Relaxed structures: RbYbO2

In RbYbO2, one O atom in 14 was replaced by N, F or S. All runs used one cell of 28 atoms, in which the atoms and the lattice relaxed.

RbYbO2 (R-3m), relaxed in r2SCAN:
{"group": "R-3m", "cell": {"a": 3.426, "c": 19.42}, "sites": [["O", "6c", 0, 0, 0.225], ["Rb", "3a", 0, 0, 0], ["Yb", "3b", 0, 0, 0.5]]}

RbYbO2 (R-3m), relaxed in PBEsol:
{"group": "R-3m", "cell": {"a": 3.406, "c": 19.27}, "sites": [["O", "6c", 0, 0, 0.2255], ["Rb", "3a", 0, 0, 0], ["Yb", "3b", 0, 0, 0.5]]}

N substituting for O in RbYbO2 (R-3m), 1 in 14, relaxed in r2SCAN:
{"group": "R3", "cell": {"a": 9.071, "c": 19.463}, "sites": [["N", "3a", 0, 0, 0.2224], ["O", "3a", 0, 0, 0.7753], ["O", "9b", 0.0461, 0.8082, 0.4422], ["O", "9b", 0.047, 0.8095, 0.8917], ["O", "9b", 0.1427, 0.4284, 0.7749], ["O", "9b", 0.143, 0.429, 0.225], ["Rb", "3a", 0, 0, 0], ["Rb", "9b", 0.0463, 0.8085, 0.6661], ["Rb", "9b", 0.1404, 0.4267, 0.0008], ["Yb", "3a", 0, 0, 0.5008], ["Yb", "9b", 0.0479, 0.8085, 0.1658], ["Yb", "9b", 0.1429, 0.4294, 0.5005]]}

N substituting for O in RbYbO2 (R-3m), 1 in 14, relaxed in PBEsol:
{"group": "R3", "cell": {"a": 9.016, "c": 19.307}, "sites": [["N", "3a", 0, 0, 0.2225], ["O", "3a", 0, 0, 0.7749], ["O", "9b", 0.0461, 0.8081, 0.4416], ["O", "9b", 0.0472, 0.8094, 0.8923], ["O", "9b", 0.1425, 0.4281, 0.7744], ["O", "9b", 0.1431, 0.4288, 0.2256], ["Rb", "3a", 0, 0, 0.0001], ["Rb", "9b", 0.0465, 0.8087, 0.6662], ["Rb", "9b", 0.1406, 0.4269, 0.0007], ["Yb", "3a", 0, 0, 0.5008], ["Yb", "9b", 0.0479, 0.8085, 0.1659], ["Yb", "9b", 0.1427, 0.4293, 0.5005]]}

F substituting for O in RbYbO2 (R-3m), 1 in 14, relaxed in r2SCAN:
{"group": "R3", "cell": {"a": 9.115, "c": 19.41}, "sites": [["F", "3a", 0, 0, 0.2323], ["O", "3a", 0, 0, 0.7751], ["O", "9b", 0.047, 0.8074, 0.8921], ["O", "9b", 0.0493, 0.8111, 0.4402], ["O", "9b", 0.144, 0.4271, 0.225], ["O", "9b", 0.146, 0.4327, 0.7764], ["Rb", "3a", 0, 0, 0.0003], ["Rb", "9b", 0.0485, 0.8114, 0.6659], ["Rb", "9b", 0.1396, 0.4258, 0.0008], ["Yb", "3a", 0, 0, 0.5002], ["Yb", "9b", 0.0497, 0.7995, 0.1632], ["Yb", "9b", 0.1409, 0.4302, 0.5004]]}

F substituting for O in RbYbO2 (R-3m), 1 in 14, relaxed in PBEsol:
{"group": "R3", "cell": {"a": 9.063, "c": 19.256}, "sites": [["F", "3a", 0, 0, 0.2326], ["O", "3a", 0, 0, 0.7747], ["O", "9b", 0.0467, 0.8073, 0.8924], ["O", "9b", 0.0493, 0.8112, 0.4397], ["O", "9b", 0.1438, 0.4273, 0.2253], ["O", "9b", 0.1458, 0.4324, 0.7758], ["Rb", "3a", 0, 0, 0.0004], ["Rb", "9b", 0.0482, 0.8113, 0.666], ["Rb", "9b", 0.1393, 0.4255, 0.001], ["Yb", "3a", 0, 0, 0.5002], ["Yb", "9b", 0.0497, 0.7997, 0.1633], ["Yb", "9b", 0.1409, 0.4302, 0.5004]]}

S substituting for O in RbYbO2 (R-3m), 1 in 14, relaxed in r2SCAN:
{"group": "R3", "cell": {"a": 9.177, "c": 19.775}, "sites": [["O", "3a", 0, 0, 0.774], ["O", "9b", 0.0404, 0.8088, 0.8893], ["O", "9b", 0.0515, 0.8116, 0.4402], ["O", "9b", 0.1456, 0.4345, 0.221], ["O", "9b", 0.1494, 0.4316, 0.7779], ["Rb", "3a", 0, 0, 0.9994], ["Rb", "9b", 0.0343, 0.8003, 0.6624], ["Rb", "9b", 0.118, 0.4001, 0.0074], ["S", "3a", 0, 0, 0.2448], ["Yb", "3a", 0, 0, 0.4969], ["Yb", "9b", 0.0497, 0.7979, 0.1639], ["Yb", "9b", 0.1409, 0.4318, 0.4996]]}

S substituting for O in RbYbO2 (R-3m), 1 in 14, relaxed in PBEsol:
{"group": "R3", "cell": {"a": 9.119, "c": 19.61}, "sites": [["O", "3a", 0, 0, 0.2264], ["O", "9b", 0.0448, 0.2326, 0.4449], ["O", "9b", 0.0506, 0.2345, 0.8893], ["O", "9b", 0.142, 0.7075, 0.7768], ["O", "9b", 0.1453, 0.7186, 0.2269], ["Rb", "3a", 0, 0, 0.0005], ["Rb", "9b", 0.051, 0.2658, 0.6596], ["Rb", "9b", 0.1339, 0.7013, 0.0042], ["S", "3a", 0, 0, 0.7551], ["Yb", "3a", 0, 0, 0.503], ["Yb", "9b", 0.0424, 0.235, 0.167], ["Yb", "9b", 0.1313, 0.7163, 0.503]]}
